Relaxed structures: NaSbO3

The crystal structure of NaSbO3 was changed from Pnma to Pna21, Pm-3m, P4/mbm or Cmcm. The composition was held, and the atoms and the lattice relaxed within each structure's symmetry.

NaSbO3 (Pm-3m), unstable to distortion according to a learned potential, relaxed in r2SCAN (VASP):
{"group": "Pm-3m", "cell": {"a": 3.901}, "sites": [["Na", "1a", 0, 0, 0], ["O", "3c", 0, 0.5, 0.5], ["Sb", "1b", 0.5, 0.5, 0.5]]}

NaSbO3 (Pm-3m), unstable to distortion according to a learned potential, relaxed in PBEsol (Quantum ESPRESSO):
{"group": "Pm-3m", "cell": {"a": 3.929}, "sites": [["Na", "1a", 0, 0, 0], ["O", "3c", 0, 0.5, 0.5], ["Sb", "1b", 0.5, 0.5, 0.5]]}

NaSbO3 (P4/mbm), unstable to distortion according to a learned potential, relaxed in r2SCAN (VASP):
{"group": "P4/mbm", "cell": {"a": 5.402, "c": 3.943}, "sites": [["Na", "2c", 0, 0.5, 0.5], ["O", "2b", 0, 0, 0.5], ["O", "4g", 0.1865, 0.3135, 0], ["Sb", "2a", 0, 0, 0]]}
